Relaxed structures: Ge2SbAlTe5

Hydrostatic pressure was applied to Ge2SbAlTe5. The atoms and the lattice relaxed at each pressure.

Ge2SbAlTe5 (P3m1), at 1.5 GPa, relaxed in rVV10 (Quantum ESPRESSO):
{"group": "P3m1", "cell": {"a": 4.217, "c": 16.827}, "sites": [["Al", "1a", 0, 0, 0.3211], ["Ge", "1b", "1/3", "2/3", 0.8976], ["Ge", "1c", "2/3", "1/3", 0.1079], ["Sb", "1a", 0, 0, 0.6705], ["Te", "1a", 0, 0, 0.0101], ["Te", "1b", "1/3", "2/3", 0.2201], ["Te", "1b", "1/3", "2/3", 0.5668], ["Te", "1c", "2/3", "1/3", 0.4051], ["Te", "1c", "2/3", "1/3", 0.8008]]}

Ge2SbAlTe5 (P3m1), at 3 GPa, relaxed in rVV10 (Quantum ESPRESSO):
{"group": "P3m1", "cell": {"a": 4.18, "c": 16.636}, "sites": [["Al", "1a", 0, 0, 0.3214], ["Ge", "1b", "1/3", "2/3", 0.8976], ["Ge", "1c", "2/3", "1/3", 0.1082], ["Sb", "1a", 0, 0, 0.6699], ["Te", "1a", 0, 0, 0.0101], ["Te", "1b", "1/3", "2/3", 0.2207], ["Te", "1b", "1/3", "2/3", 0.5648], ["Te", "1c", "2/3", "1/3", 0.4068], ["Te", "1c", "2/3", "1/3", 0.8004]]}

Ge2SbAlTe5 (P3m1), at 6 GPa, relaxed in rVV10 (Quantum ESPRESSO):
{"group": "P3m1", "cell": {"a": 4.115, "c": 16.365}, "sites": [["Al", "1a", 0, 0, 0.3217], ["Ge", "1b", "1/3", "2/3", 0.898], ["Ge", "1c", "2/3", "1/3", 0.1091], ["Sb", "1a", 0, 0, 0.6692], ["Te", "1a", 0, 0, 0.0102], ["Te", "1b", "1/3", "2/3", 0.2213], ["Te", "1b", "1/3", "2/3", 0.562], ["Te", "1c", "2/3", "1/3", 0.4086], ["Te", "1c", "2/3", "1/3", 0.8]]}
